Relaxed structures: TiFeSb

The outermost plane of Ti on both faces of a (110) film of TiFeSb was replaced by Sc, Mn or Zn. The film has 12 atoms in its cell. They relaxed, at the in-plane lattice that an earlier step gave it.

A (110) film of TiFeSb, about 8 Å thick, spin-polarized, relaxed in PBEsol (VASP):
12
Lattice="5.8744 0 0 0 4.1539 0 0 0 19.2291" pbc="T T F"
Sb 4.419 0 6.458
Fe 2.941 2.077 6.565
Ti 1.435 0 6.744
Fe 0.058 0 8.527
Ti 4.373 2.077 8.534
Sb 1.46 2.077 8.672
Sb 4.397 0 10.557
Ti 1.436 0 10.696
Fe 2.995 2.077 10.702
Ti 4.372 2.077 12.485
Fe 0.004 0 12.664
Sb 1.482 2.077 12.771

A (110) film of TiFeSb, about 8 Å thick, with Sc for the outermost Ti, spin-polarized, relaxed in PBEsol (VASP):
12
Lattice="5.8744 0 0 0 4.1539 0 0 0 19.3122" pbc="T T F"
Sb 4.405 0 6.548
Sc 1.501 0 6.571
Fe 3.083 2.077 6.591
Fe 5.835 0 8.6
Sb 1.425 2.077 8.641
Ti 4.312 2.077 8.658
Ti 1.375 0 10.654
Sb 4.362 0 10.671
Fe 2.898 2.077 10.713
Fe 0.146 0 12.722
Sc 4.438 2.077 12.741
Sb 1.467 2.077 12.764

A (110) film of TiFeSb, about 8 Å thick, with Mn for the outermost Ti, spin-polarized, relaxed in PBEsol (VASP) (doubtful):
12
Lattice="5.8744 0 0 0 4.1539 0 0 0 19.3122" pbc="T T F"
Sb 4.369 0 6.494
Fe 2.937 2.077 6.766
Mn 1.642 0 6.906
Fe 0.019 0 8.48
Ti 4.314 2.077 8.527
Sb 1.407 2.077 8.774
Sb 4.344 0 10.538
Ti 1.376 0 10.785
Fe 2.956 2.077 10.832
Mn 4.579 2.077 12.407
Fe 5.874 0 12.546
Sb 1.431 2.077 12.818

A (110) film of TiFeSb, about 8 Å thick, with Zn for the outermost Ti, spin-polarized, relaxed in PBEsol (VASP):
12
Lattice="5.8744 0 0 0 4.1539 0 0 0 19.3122" pbc="T T F"
Sb 4.408 0 6.487
Fe 2.988 2.077 6.659
Zn 1.671 0 6.887
Fe 5.803 0 8.534
Ti 4.299 2.077 8.543
Sb 1.391 2.077 8.731
Sb 4.329 0 10.581
Ti 1.362 0 10.769
Fe 2.866 2.077 10.778
Zn 4.608 2.077 12.425
Fe 0.05 0 12.653
Sb 1.471 2.077 12.825
